Relaxed structures: Hf4ZrSTe9

One point defect at a time was put into a sheet of Hf4ZrSTe9: Hf vacancy (site 2 of 4); Te vacancy (site 4 of 9); Te vacancy (site 7 of 9). The perfect cell has 30 atoms. Its lattice was held, and the atoms relaxed.

A sheet of Hf4ZrSTe9, relaxed in PBEsol:
30
Lattice="1.9263 16.7168 0 -7.7054 0 0 0 0 16.6809" pbc="T T F"
Te -3.852 2.169 6.497
Te 0 2.169 6.497
Te -5.778 5.59 6.481
Te -1.925 5.59 6.481
Te -3.852 8.998 6.523
Te 0 8.998 6.523
Te -3.852 15.492 6.562
Te 0.001 15.492 6.562
S -5.779 12.317 7.089
S -1.926 12.317 7.089
Hf -5.779 3.344 8.248
Hf -1.926 3.344 8.248
Hf -3.856 6.736 8.262
Hf -0.003 6.736 8.262
Zr -5.78 10.119 8.348
Zr -1.928 10.119 8.348
Hf -5.778 16.665 8.322
Hf -1.925 16.665 8.322
Hf -3.853 13.285 8.384
Hf 0 13.285 8.384
Te -3.853 4.472 10.033
Te 0 4.472 10.033
Te -5.778 1.132 10.071
Te -1.926 1.132 10.071
Te -5.779 7.794 10.087
Te -1.926 7.794 10.087
Te -5.779 14.502 10.18
Te -1.927 14.502 10.18
Te -3.853 11.121 10.25
Te 0 11.121 10.25

A sheet of Hf4ZrSTe9, relaxed in r2SCAN:
30
Lattice="1.9875 17.2018 0 -7.9498 0 0 0 0 16.6809" pbc="T T F"
Te -3.975 2.229 6.507
Te 0 2.229 6.507
Te -5.962 5.766 6.501
Te -1.987 5.766 6.501
Te -3.976 9.285 6.575
Te -0.001 9.285 6.575
Te -3.975 15.914 6.596
Te 0 15.914 6.596
S -5.963 12.677 7.173
S -1.988 12.677 7.173
Hf -5.96 3.435 8.217
Hf -1.985 3.435 8.217
Hf -3.976 6.924 8.253
Hf -0.001 6.924 8.253
Hf -5.962 17.145 8.304
Hf -1.987 17.145 8.304
Zr -5.961 10.418 8.373
Zr -1.986 10.418 8.373
Hf -3.976 13.675 8.421
Hf -0.001 13.675 8.421
Te -5.962 1.161 10.004
Te -1.987 1.161 10.004
Te -3.975 4.591 9.967
Te 0 4.591 9.967
Te -5.962 8.009 10.042
Te -1.987 8.009 10.042
Te -3.976 11.444 10.243
Te -0.001 11.444 10.243
Te -5.963 14.942 10.161
Te -1.988 14.942 10.161

A neutral Hf vacancy (site 2 of 4) in a sheet of Hf4ZrSTe9, 30-atom cell, relaxed in PBEsol (doubtful: the cell, or its vacuum, may be too small for this result):
29
Lattice="1.9263 16.7168 0 -7.7054 0 0 0 0 16.6809" pbc="T T F"
Te 0.039 15.496 6.4
Te -3.841 8.941 6.522
Te -0.009 8.901 6.543
Te -3.935 15.542 6.459
Te -3.844 2.301 6.567
Te -5.791 5.564 6.617
Te -1.905 5.558 6.619
S -5.779 12.25 6.916
S -1.939 12.288 6.93
Te 0.007 1.897 7.031
Hf -1.909 16.551 8.016
Hf -3.897 13.348 8.183
Hf 0.026 13.332 8.167
Hf -3.846 6.721 8.339
Zr -5.776 10.139 8.263
Zr -1.935 10.198 8.272
Hf -5.787 3.326 8.414
Hf -1.905 3.316 8.42
Hf -0.005 6.736 8.403
Te -5.79 14.541 9.914
Te -1.925 14.436 9.996
Te -5.764 7.888 10.134
Te -1.935 7.894 10.13
Te -3.871 11.183 10.142
Te 0.018 11.189 10.139
Te -5.268 1.108 10.217
Te -2.426 1.104 10.227
Te 0.007 4.493 10.204
Te -3.846 4.57 10.178

A neutral Te vacancy (site 4 of 9) in a sheet of Hf4ZrSTe9, 30-atom cell, relaxed in PBEsol:
29
Lattice="1.9263 16.7168 0 -7.7054 0 0 0 0 16.6809" pbc="T T F"
Te -3.85 2.175 6.363
Te 0.004 2.152 6.406
Te -3.846 15.457 6.431
Te -5.831 5.641 6.528
Te -1.87 5.637 6.526
Te 0 15.436 6.48
Te -3.851 9.088 6.618
S -5.785 12.282 7.095
S -1.926 12.279 7.096
Hf -5.726 3.249 8.17
Hf -1.974 3.263 8.167
Hf -1.917 16.62 8.203
Hf 1.916 16.676 8.208
Hf -3.851 6.764 8.281
Hf -3.866 13.388 8.332
Hf 0.006 13.264 8.383
Hf 0.005 6.373 8.497
Zr -5.554 10.29 8.585
Zr -2.161 10.311 8.58
Te -5.777 1.095 9.982
Te -1.927 1.087 9.989
Te -3.848 4.424 9.983
Te -5.831 7.823 10.048
Te -1.868 7.828 10.034
Te -0.001 4.234 10.111
Te -5.777 14.547 10.133
Te -1.934 14.567 10.139
Te -0.006 11.156 10.278
Te -3.86 11.344 10.506

A neutral Te vacancy (site 4 of 9) in a sheet of Hf4ZrSTe9, 30-atom cell, relaxed in r2SCAN:
29
Lattice="1.9875 17.2018 0 -7.9498 0 0 0 0 16.6809" pbc="T T F"
Te -3.974 2.223 6.407
Te 0.002 2.209 6.458
Te -6.023 5.796 6.53
Te -1.924 5.792 6.529
Te -3.972 15.883 6.509
Te -0.002 15.89 6.54
Te -3.981 9.336 6.594
S -5.966 12.685 7.167
S -1.984 12.687 7.17
Hf -5.909 3.338 8.154
Hf -2.04 3.348 8.152
Hf -3.975 6.976 8.217
Hf -5.97 17.114 8.236
Hf -1.981 17.061 8.241
Hf 0.01 13.637 8.433
Hf -3.986 13.715 8.387
Hf 0.003 6.557 8.47
Zr -5.602 10.651 8.608
Zr -2.354 10.662 8.592
Te -5.958 1.135 9.94
Te -1.992 1.132 9.948
Te -3.973 4.573 9.898
Te -6.014 8.063 9.936
Te -1.928 8.069 9.921
Te -0.001 4.38 10.056
Te -0.006 11.403 10.145
Te -5.964 14.974 10.135
Te -1.984 14.981 10.144
Te -3.975 11.678 10.634

A neutral Te vacancy (site 7 of 9) in a sheet of Hf4ZrSTe9, 30-atom cell, relaxed in PBEsol:
29
Lattice="1.9263 16.7168 0 -7.7054 0 0 0 0 16.6809" pbc="T T F"
Te 0 15.262 6.321
Te -5.774 5.849 6.415
Te -3.927 2.14 6.549
Te 0.071 2.141 6.538
Te -1.922 5.677 6.531
Te -3.852 15.415 6.486
Te -3.851 9.061 6.618
Te 0 9.057 6.627
S -5.801 12.266 7.129
S -1.913 12.261 7.134
Hf -5.778 3.704 8.025
Hf -1.762 16.452 8.062
Hf 1.758 16.462 8.059
Hf -1.92 3.351 8.193
Hf -3.807 6.831 8.357
Hf -0.039 6.844 8.358
Hf -3.867 13.216 8.393
Zr -5.772 10.089 8.496
Zr -1.937 10.139 8.51
Hf 0.007 13.152 8.461
Te -1.921 1.036 9.896
Te -3.902 4.403 9.984
Te 0.051 4.402 9.983
Te -5.744 14.594 10.128
Te -1.976 14.606 10.124
Te -5.777 7.8 10.203
Te -1.923 7.761 10.238
Te -3.849 11.182 10.379
Te -0.003 11.185 10.418

A neutral Te vacancy (site 7 of 9) in a sheet of Hf4ZrSTe9, 30-atom cell, relaxed in r2SCAN:
29
Lattice="1.9875 17.2018 0 -7.9498 0 0 0 0 16.6809" pbc="T T F"
Te -0.002 15.693 6.3
Te -5.96 6.014 6.433
Te -3.974 15.865 6.547
Te -4.06 2.198 6.604
Te 0.09 2.197 6.605
Te -1.984 5.843 6.557
Te -3.976 9.333 6.651
Te -0.004 9.33 6.658
S -5.981 12.623 7.196
S -1.978 12.625 7.197
Hf -5.958 3.827 8.015
Hf -1.788 16.909 8.026
Hf 1.785 16.909 8.024
Hf -1.985 3.48 8.181
Hf -3.933 7.055 8.344
Hf -0.037 7.057 8.348
Hf -3.984 13.568 8.42
Zr -5.959 10.398 8.51
Zr -1.991 10.434 8.521
Hf 0.001 13.524 8.475
Te -1.986 1.065 9.821
Te -4.02 4.536 9.94
Te 0.051 4.532 9.94
Te -5.928 15.021 10.084
Te -2.03 15.027 10.081
Te -5.959 8.01 10.159
Te -1.985 7.984 10.193
Te -3.975 11.503 10.376
Te -0.001 11.509 10.411
